Relaxed structures: InGa4Sb5

In InGa4Sb5, every Sb atom was replaced by P, As or Bi. Each began in the structure of InGa4Sb5, and the atoms and the lattice relaxed within its symmetry.

InGa4P5 (R3m), relaxed in PBE:
{"group": "R3m", "cell": {"a": 3.956, "c": 48.597}, "sites": [["Ga", "3a", 0, 0, 0.0025], ["Ga", "3a", 0, 0, 0.1975], ["Ga", "3a", 0, 0, 0.4009], ["Ga", "3a", 0, 0, 0.7992], ["In", "3a", 0, 0, 0.6004], ["P", "3a", 0, 0, 0.0517], ["P", "3a", 0, 0, 0.2463], ["P", "3a", 0, 0, 0.45], ["P", "3a", 0, 0, 0.6533], ["P", "3a", 0, 0, 0.8483]]}

InGa4As5 (R3m), held on the lattice of InGa4Sb5, relaxed in PBE:
{"group": "R3m", "cell": {"a": 4.46, "c": 54.536}, "sites": [["As", "3a", 0, 0, 0.0513], ["As", "3a", 0, 0, 0.2471], ["As", "3a", 0, 0, 0.45], ["As", "3a", 0, 0, 0.6527], ["As", "3a", 0, 0, 0.8486], ["Ga", "3a", 0, 0, 0.0022], ["Ga", "3a", 0, 0, 0.1981], ["Ga", "3a", 0, 0, 0.4009], ["Ga", "3a", 0, 0, 0.7995], ["In", "3a", 0, 0, 0.5995]]}
